Relaxed structures: CdSnO3

In CdSnO3, one Sn atom in 8 was replaced by Al, Nb or Bi. All runs used one cell of 40 atoms, in which the atoms and the lattice relaxed.

Nb substituting for Sn in CdSnO3 (R32), 1 in 8, relaxed in PBEsol:
{"group": "R3", "cell": {"a": 11.165, "c": 14.43}, "sites": [["Cd", "3a", 0, 0, 0.1102], ["Cd", "3a", 0, 0, 0.8861], ["Cd", "9b", 0.0027, 0.502, 0.8855], ["Cd", "9b", 0.0039, 0.5039, 0.1145], ["Nb", "3a", 0, 0, 0.6052], ["O", "9b", 0.0019, 0.6647, 0.001], ["O", "9b", 0.0022, 0.364, 0.4989], ["O", "9b", 0.0045, 0.1717, 0.3341], ["O", "9b", 0.0111, 0.1603, 0.6633], ["O", "9b", 0.0298, 0.8319, 0.8333], ["O", "9b", 0.1339, 0.1305, 0.5015], ["O", "9b", 0.1668, 0.0021, 0.9994], ["O", "9b", 0.1694, 0.6989, 0.8347], ["Sn", "3a", 0, 0, 0.3938], ["Sn", "9b", 0.0004, 0.4991, 0.605], ["Sn", "9b", 0.1653, 0.8301, 0.7303]]}

Nb substituting for Sn in CdSnO3 (R32), 1 in 8, relaxed in r2SCAN:
{"group": "R3", "cell": {"a": 11.178, "c": 14.428}, "sites": [["Cd", "3a", 0, 0, 0.1102], ["Cd", "3a", 0, 0, 0.8865], ["Cd", "9b", 0.0031, 0.502, 0.8857], ["Cd", "9b", 0.0035, 0.5035, 0.1143], ["Nb", "3a", 0, 0, 0.6052], ["O", "9b", 0, 0.6685, 0.3343], ["O", "9b", 0.0021, 0.3648, 0.4989], ["O", "9b", 0.0024, 0.1696, 0.3342], ["O", "9b", 0.0111, 0.1607, 0.6635], ["O", "9b", 0.0306, 0.832, 0.8332], ["O", "9b", 0.1337, 0.1303, 0.5014], ["O", "9b", 0.1667, 0.498, 0.6661], ["O", "9b", 0.1693, 0.6995, 0.8347], ["Sn", "3a", 0, 0, 0.3941], ["Sn", "9b", 0.0004, 0.4992, 0.6047], ["Sn", "9b", 0.1653, 0.8301, 0.7305]]}
